Relaxed structures: Zn3S2Se

The S and Se atoms of Zn3S2Se were arranged in different patterns on the sites that they share. All patterns used one cell of 12 atoms with 6 of these sites, and the atoms and the lattice relaxed.

Zn3S2Se (P3m1), P3m1 order with 33% unlike pairs, relaxed in r2SCAN (VASP):
{"group": "P3m1", "cell": {"a": 3.869, "c": 19.066}, "sites": [["S", "1b", "1/3", "2/3", 0.1252], ["S", "1c", "2/3", "1/3", 0.2874], ["S", "1c", "2/3", "1/3", 0.6251], ["S", "1c", "2/3", "1/3", 0.963], ["Se", "1b", "1/3", "2/3", 0.4551], ["Se", "1b", "1/3", "2/3", 0.7929], ["Zn", "1b", "1/3", "2/3", 0.0025], ["Zn", "1b", "1/3", "2/3", 0.3264], ["Zn", "1b", "1/3", "2/3", 0.6641], ["Zn", "1c", "2/3", "1/3", 0.1647], ["Zn", "1c", "2/3", "1/3", 0.5029], ["Zn", "1c", "2/3", "1/3", 0.8407]]}

Zn3S2Se (P3m1), P3m1 order with 33% unlike pairs, relaxed in PBEsol (VASP):
{"group": "P3m1", "cell": {"a": 3.848, "c": 18.974}, "sites": [["S", "1b", "1/3", "2/3", 0.1252], ["S", "1c", "2/3", "1/3", 0.2873], ["S", "1c", "2/3", "1/3", 0.6252], ["S", "1c", "2/3", "1/3", 0.9632], ["Se", "1b", "1/3", "2/3", 0.4549], ["Se", "1b", "1/3", "2/3", 0.7929], ["Zn", "1b", "1/3", "2/3", 0.0024], ["Zn", "1b", "1/3", "2/3", 0.3261], ["Zn", "1b", "1/3", "2/3", 0.6641], ["Zn", "1c", "2/3", "1/3", 0.1646], ["Zn", "1c", "2/3", "1/3", 0.5031], ["Zn", "1c", "2/3", "1/3", 0.841]]}

Zn3S2Se (P3m1), P3m1 order with 33% unlike pairs, relaxed in PBEsol+D3(BJ) (GPAW):
{"group": "P3m1", "cell": {"a": 3.809, "c": 18.795}, "sites": [["S", "1b", "1/3", "2/3", 0.1252], ["S", "1c", "2/3", "1/3", 0.2873], ["S", "1c", "2/3", "1/3", 0.6253], ["S", "1c", "2/3", "1/3", 0.9632], ["Se", "1b", "1/3", "2/3", 0.4548], ["Se", "1b", "1/3", "2/3", 0.7927], ["Zn", "1b", "1/3", "2/3", 0.0024], ["Zn", "1b", "1/3", "2/3", 0.3262], ["Zn", "1b", "1/3", "2/3", 0.6641], ["Zn", "1c", "2/3", "1/3", 0.1645], ["Zn", "1c", "2/3", "1/3", 0.5032], ["Zn", "1c", "2/3", "1/3", 0.8411]]}

Zn3S2Se (P3m1), P3m1 order with 33% unlike pairs, relaxed in WC (SIESTA):
{"group": "P3m1", "cell": {"a": 3.879, "c": 19.074}, "sites": [["S", "1b", "1/3", "2/3", 0.1253], ["S", "1c", "2/3", "1/3", 0.2872], ["S", "1c", "2/3", "1/3", 0.6255], ["S", "1c", "2/3", "1/3", 0.9635], ["Se", "1b", "1/3", "2/3", 0.4548], ["Se", "1b", "1/3", "2/3", 0.7929], ["Zn", "1b", "1/3", "2/3", 0.0023], ["Zn", "1b", "1/3", "2/3", 0.3256], ["Zn", "1b", "1/3", "2/3", 0.6637], ["Zn", "1c", "2/3", "1/3", 0.1643], ["Zn", "1c", "2/3", "1/3", 0.5034], ["Zn", "1c", "2/3", "1/3", 0.8414]]}

Zn3S2Se (P63mc), relaxed in PBEsol+D3(BJ) (GPAW):
{"group": "P6_3mc", "cell": {"a": 3.809, "c": 18.796}, "sites": [["S", "2b", "1/3", "2/3", 0.1268], ["S", "2b", "1/3", "2/3", 0.7888], ["Se", "2b", "1/3", "2/3", 0.4563], ["Zn", "2b", "1/3", "2/3", 0.0047], ["Zn", "2b", "1/3", "2/3", 0.3277], ["Zn", "2b", "1/3", "2/3", 0.666]]}

Zn3S2Se (P63mc), relaxed in WC (SIESTA):
{"group": "P6_3mc", "cell": {"a": 3.879, "c": 19.068}, "sites": [["S", "2b", "1/3", "2/3", 0.1271], ["S", "2b", "1/3", "2/3", 0.7888], ["Se", "2b", "1/3", "2/3", 0.4564], ["Zn", "2b", "1/3", "2/3", 0.0049], ["Zn", "2b", "1/3", "2/3", 0.3272], ["Zn", "2b", "1/3", "2/3", 0.6659]]}

Zn3S2Se (P3m1), P3m1 order with 17% unlike pairs, relaxed in r2SCAN (VASP):
{"group": "P3m1", "cell": {"a": 3.869, "c": 19.069}, "sites": [["S", "1a", 0, 0, 0.2933], ["S", "1a", 0, 0, 0.6177], ["S", "1c", "2/3", "1/3", 0.1312], ["S", "1c", "2/3", "1/3", 0.4555], ["Se", "1a", 0, 0, 0.9612], ["Se", "1c", "2/3", "1/3", 0.7855], ["Zn", "1a", 0, 0, 0.1705], ["Zn", "1a", 0, 0, 0.495], ["Zn", "1a", 0, 0, 0.833], ["Zn", "1c", "2/3", "1/3", 0.009], ["Zn", "1c", "2/3", "1/3", 0.3327], ["Zn", "1c", "2/3", "1/3", 0.6567]]}

Zn3S2Se (P3m1), P3m1 order with 17% unlike pairs, relaxed in PBEsol (VASP):
{"group": "P3m1", "cell": {"a": 3.849, "c": 18.973}, "sites": [["S", "1a", 0, 0, 0.2935], ["S", "1a", 0, 0, 0.6175], ["S", "1c", "2/3", "1/3", 0.1314], ["S", "1c", "2/3", "1/3", 0.4555], ["Se", "1a", 0, 0, 0.9612], ["Se", "1c", "2/3", "1/3", 0.7852], ["Zn", "1a", 0, 0, 0.1707], ["Zn", "1a", 0, 0, 0.4947], ["Zn", "1a", 0, 0, 0.833], ["Zn", "1c", "2/3", "1/3", 0.0092], ["Zn", "1c", "2/3", "1/3", 0.3328], ["Zn", "1c", "2/3", "1/3", 0.6564]]}

Zn3S2Se (P3m1), P3m1 order with 17% unlike pairs, relaxed in PBEsol+D3(BJ) (GPAW):
{"group": "P3m1", "cell": {"a": 3.809, "c": 18.795}, "sites": [["S", "1a", 0, 0, 0.2934], ["S", "1a", 0, 0, 0.6176], ["S", "1c", "2/3", "1/3", 0.1314], ["S", "1c", "2/3", "1/3", 0.4555], ["Se", "1a", 0, 0, 0.961], ["Se", "1c", "2/3", "1/3", 0.7851], ["Zn", "1a", 0, 0, 0.1706], ["Zn", "1a", 0, 0, 0.4948], ["Zn", "1a", 0, 0, 0.8331], ["Zn", "1c", "2/3", "1/3", 0.0094], ["Zn", "1c", "2/3", "1/3", 0.3327], ["Zn", "1c", "2/3", "1/3", 0.6564]]}

Zn3S2Se (P3m1), P3m1 order with 17% unlike pairs, relaxed in WC (SIESTA):
{"group": "P3m1", "cell": {"a": 3.88, "c": 19.075}, "sites": [["S", "1a", 0, 0, 0.2936], ["S", "1a", 0, 0, 0.6174], ["S", "1c", "2/3", "1/3", 0.1319], ["S", "1c", "2/3", "1/3", 0.4555], ["Se", "1a", 0, 0, 0.9614], ["Se", "1c", "2/3", "1/3", 0.7849], ["Zn", "1a", 0, 0, 0.1707], ["Zn", "1a", 0, 0, 0.4945], ["Zn", "1a", 0, 0, 0.8329], ["Zn", "1c", "2/3", "1/3", 0.0098], ["Zn", "1c", "2/3", "1/3", 0.3326], ["Zn", "1c", "2/3", "1/3", 0.6558]]}
